Relaxed structures: Mg3Zn2Se2Te3

Biaxial strain was applied to Mg3Zn2Se2Te3 in the (10-10) plane. Positive strain is tensile. Indices refer to the conventional cell of the ordered crystal (R3m). The atoms and the rest of the lattice relaxed, so that the only stress is the imposed one.

Mg3Zn2Se2Te3 (R3m), relaxed in PBEsol (our DFT code):
{"group": "R3m", "cell": {"a": 4.296, "c": 53.334}, "sites": [["Mg", "3a", 0, 0, 0.1964], ["Mg", "3a", 0, 0, 0.6029], ["Mg", "3a", 0, 0, 0.8002], ["Se", "3a", 0, 0, 0.0509], ["Se", "3a", 0, 0, 0.8483], ["Te", "3a", 0, 0, 0.2485], ["Te", "3a", 0, 0, 0.4459], ["Te", "3a", 0, 0, 0.6551], ["Zn", "3a", 0, 0, 0.0051], ["Zn", "3a", 0, 0, 0.3967]]}

Mg3Zn2Se2Te3 (R3m), relaxed in BLYP (SIESTA):
{"group": "R3m", "cell": {"a": 4.475, "c": 54.877}, "sites": [["Mg", "3a", 0, 0, 0.1995], ["Mg", "3a", 0, 0, 0.3984], ["Mg", "3a", 0, 0, 0.8034], ["Se", "3a", 0, 0, 0.1513], ["Se", "3a", 0, 0, 0.9491], ["Te", "3a", 0, 0, 0.3463], ["Te", "3a", 0, 0, 0.5523], ["Te", "3a", 0, 0, 0.7514], ["Zn", "3a", 0, 0, 0.6025], ["Zn", "3a", 0, 0, 0.9957]]}

Mg3Zn2Se2Te3 (R3m), +1% biaxial strain in the (10-10) plane, relaxed in PBEsol (our DFT code):
{"group": "Cm", "cell": {"a": 7.371, "b": 4.339, "c": 18.104, "beta": 97.33}, "sites": [["Mg", "2a", 0.1986, 0, 0.5995], ["Mg", "2a", 0.3024, 0.5, 0.4102], ["Mg", "2a", 0.3954, 0, 0.1909], ["Se", "2a", 0.1526, 0, 0.4557], ["Se", "2a", 0.4504, 0.5, 0.8477], ["Te", "2a", 0.0549, 0.5, 0.6628], ["Te", "2a", 0.2518, 0.5, 0.2546], ["Te", "2a", 0.3457, 0, 0.0347], ["Zn", "2a", 0.1041, 0.5, 0.8097], ["Zn", "2a", 0.4941, 0.5, 0.9842]]}

Mg3Zn2Se2Te3 (R3m), +1% biaxial strain in the (10-10) plane, relaxed in r2SCAN (our DFT code):
{"group": "Cm", "cell": {"a": 7.423, "b": 4.366, "c": 18.154, "beta": 97.39}, "sites": [["Mg", "2a", 0.1044, 0.5, 0.808], ["Mg", "2a", 0.1975, 0, 0.5896], ["Mg", "2a", 0.3013, 0.5, 0.4007], ["Se", "2a", 0.0496, 0, 0.1523], ["Se", "2a", 0.3476, 0.5, 0.5444], ["Te", "2a", 0.1542, 0.5, 0.9644], ["Te", "2a", 0.2484, 0, 0.7454], ["Te", "2a", 0.4454, 0, 0.3387], ["Zn", "2a", 0.0058, 0, 0.0155], ["Zn", "2a", 0.3959, 0, 0.1911]]}

Mg3Zn2Se2Te3 (R3m), +1% biaxial strain in the (10-10) plane, relaxed in BLYP (SIESTA):
{"group": "Cm", "cell": {"a": 7.694, "b": 4.52, "c": 18.637, "beta": 97.56}, "sites": [["Mg", "2a", 0.1986, 0, 0.5984], ["Mg", "2a", 0.3038, 0.5, 0.41], ["Mg", "2a", 0.3966, 0, 0.1951], ["Se", "2a", 0.1529, 0, 0.4545], ["Se", "2a", 0.4498, 0.5, 0.8477], ["Te", "2a", 0.0531, 0.5, 0.657], ["Te", "2a", 0.2514, 0.5, 0.2544], ["Te", "2a", 0.3461, 0, 0.0391], ["Zn", "2a", 0.1034, 0.5, 0.8071], ["Zn", "2a", 0.4942, 0.5, 0.9868]]}

Mg3Zn2Se2Te3 (R3m), +2% biaxial strain in the (10-10) plane, relaxed in PBEsol (our DFT code):
{"group": "Cm", "cell": {"a": 7.305, "b": 4.381, "c": 18.257, "beta": 96.72}, "sites": [["Mg", "2a", 0.1976, 0, 0.5996], ["Mg", "2a", 0.3014, 0.5, 0.4099], ["Mg", "2a", 0.3937, 0, 0.1906], ["Se", "2a", 0.1534, 0, 0.4562], ["Se", "2a", 0.4517, 0.5, 0.8481], ["Te", "2a", 0.0558, 0.5, 0.6632], ["Te", "2a", 0.252, 0.5, 0.2547], ["Te", "2a", 0.3463, 0, 0.0348], ["Zn", "2a", 0.1049, 0.5, 0.8093], ["Zn", "2a", 0.4932, 0.5, 0.9838]]}

Mg3Zn2Se2Te3 (R3m), +2% biaxial strain in the (10-10) plane, relaxed in r2SCAN (our DFT code):
{"group": "Cm", "cell": {"a": 7.36, "b": 4.41, "c": 18.31, "beta": 96.82}, "sites": [["Mg", "2a", 0.1978, 0, 0.5993], ["Mg", "2a", 0.3016, 0.5, 0.4101], ["Mg", "2a", 0.3939, 0, 0.1917], ["Se", "2a", 0.1531, 0, 0.456], ["Se", "2a", 0.4515, 0.5, 0.848], ["Te", "2a", 0.0555, 0.5, 0.6617], ["Te", "2a", 0.2517, 0.5, 0.2547], ["Te", "2a", 0.3464, 0, 0.0357], ["Zn", "2a", 0.105, 0.5, 0.8086], ["Zn", "2a", 0.4934, 0.5, 0.9842]]}

Mg3Zn2Se2Te3 (R3m), +2% biaxial strain in the (10-10) plane, relaxed in BLYP (SIESTA):
{"group": "Cm", "cell": {"a": 7.638, "b": 4.565, "c": 18.801, "beta": 97.1}, "sites": [["Mg", "2a", 0.1043, 0.5, 0.805], ["Mg", "2a", 0.1973, 0, 0.5903], ["Mg", "2a", 0.3029, 0.5, 0.4017], ["Se", "2a", 0.0492, 0, 0.152], ["Se", "2a", 0.3469, 0.5, 0.5453], ["Te", "2a", 0.153, 0.5, 0.9608], ["Te", "2a", 0.2479, 0, 0.7454], ["Te", "2a", 0.4466, 0, 0.3428], ["Zn", "2a", 0.0061, 0, 0.0136], ["Zn", "2a", 0.3959, 0, 0.1931]]}

Mg3Zn2Se2Te3 (R3m), +3% biaxial strain in the (10-10) plane, relaxed in PBEsol (our DFT code):
{"group": "Cm", "cell": {"a": 7.241, "b": 4.424, "c": 18.412, "beta": 96.11}, "sites": [["Mg", "2a", 0.1967, 0, 0.5996], ["Mg", "2a", 0.3006, 0.5, 0.4096], ["Mg", "2a", 0.3921, 0, 0.1903], ["Se", "2a", 0.1543, 0, 0.4567], ["Se", "2a", 0.4528, 0.5, 0.8484], ["Te", "2a", 0.0567, 0.5, 0.6635], ["Te", "2a", 0.2522, 0.5, 0.2548], ["Te", "2a", 0.3467, 0, 0.0348], ["Zn", "2a", 0.1056, 0.5, 0.809], ["Zn", "2a", 0.4923, 0.5, 0.9834]]}

Mg3Zn2Se2Te3 (R3m), +3% biaxial strain in the (10-10) plane, relaxed in r2SCAN (our DFT code):
{"group": "Cm", "cell": {"a": 7.301, "b": 4.453, "c": 18.468, "beta": 96.27}, "sites": [["Mg", "2a", 0.1971, 0, 0.5993], ["Mg", "2a", 0.3008, 0.5, 0.4099], ["Mg", "2a", 0.3923, 0, 0.1915], ["Se", "2a", 0.1539, 0, 0.4565], ["Se", "2a", 0.4524, 0.5, 0.8483], ["Te", "2a", 0.0566, 0.5, 0.6619], ["Te", "2a", 0.2519, 0.5, 0.2548], ["Te", "2a", 0.3467, 0, 0.0358], ["Zn", "2a", 0.1058, 0.5, 0.8083], ["Zn", "2a", 0.4925, 0.5, 0.9838]]}

Mg3Zn2Se2Te3 (R3m), +3% biaxial strain in the (10-10) plane, relaxed in BLYP (SIESTA):
{"group": "Cm", "cell": {"a": 7.582, "b": 4.609, "c": 18.969, "beta": 96.72}, "sites": [["Mg", "2a", 0.196, 0, 0.5983], ["Mg", "2a", 0.3018, 0.5, 0.4096], ["Mg", "2a", 0.3947, 0, 0.1948], ["Se", "2a", 0.1533, 0, 0.4552], ["Se", "2a", 0.4516, 0.5, 0.8483], ["Te", "2a", 0.0542, 0.5, 0.6574], ["Te", "2a", 0.2529, 0.5, 0.2545], ["Te", "2a", 0.3475, 0, 0.0392], ["Zn", "2a", 0.1048, 0.5, 0.8065], ["Zn", "2a", 0.4932, 0.5, 0.9861]]}

Mg3Zn2Se2Te3 (R3m), +3% biaxial strain in the (10-10) plane, other dimensions held, relaxed in PBEsol (our DFT code):
{"group": "Cm", "cell": {"a": 7.44, "b": 4.424, "c": 18.479, "beta": 97.71}, "sites": [["Mg", "2a", 0.1968, 0, 0.6001], ["Mg", "2a", 0.3008, 0.5, 0.4101], ["Mg", "2a", 0.3945, 0, 0.191], ["Se", "2a", 0.1527, 0, 0.4564], ["Se", "2a", 0.4506, 0.5, 0.8482], ["Te", "2a", 0.055, 0.5, 0.6628], ["Te", "2a", 0.253, 0.5, 0.2542], ["Te", "2a", 0.3476, 0, 0.0344], ["Zn", "2a", 0.1042, 0.5, 0.809], ["Zn", "2a", 0.4946, 0.5, 0.9838]]}

Mg3Zn2Se2Te3 (R3m), +3% biaxial strain in the (10-10) plane, other dimensions held, relaxed in r2SCAN (our DFT code):
{"group": "Cm", "cell": {"a": 7.488, "b": 4.453, "c": 18.53, "beta": 97.74}, "sites": [["Mg", "2a", 0.1969, 0, 0.5998], ["Mg", "2a", 0.3008, 0.5, 0.4103], ["Mg", "2a", 0.3946, 0, 0.192], ["Se", "2a", 0.1522, 0, 0.4563], ["Se", "2a", 0.4507, 0.5, 0.8481], ["Te", "2a", 0.0547, 0.5, 0.6613], ["Te", "2a", 0.2527, 0.5, 0.2543], ["Te", "2a", 0.3477, 0, 0.0354], ["Zn", "2a", 0.1048, 0.5, 0.8083], ["Zn", "2a", 0.4948, 0.5, 0.9842]]}

Mg3Zn2Se2Te3 (R3m), +3% biaxial strain in the (10-10) plane, other dimensions held, relaxed in BLYP (SIESTA):
{"group": "Cm", "cell": {"a": 7.751, "b": 4.609, "c": 19.018, "beta": 97.81}, "sites": [["Mg", "2a", 0.197, 0, 0.5985], ["Mg", "2a", 0.3026, 0.5, 0.4098], ["Mg", "2a", 0.3957, 0, 0.1953], ["Se", "2a", 0.1526, 0, 0.455], ["Se", "2a", 0.4505, 0.5, 0.8482], ["Te", "2a", 0.0533, 0.5, 0.6567], ["Te", "2a", 0.2522, 0.5, 0.2543], ["Te", "2a", 0.3474, 0, 0.0391], ["Zn", "2a", 0.1044, 0.5, 0.8065], ["Zn", "2a", 0.4943, 0.5, 0.9866]]}
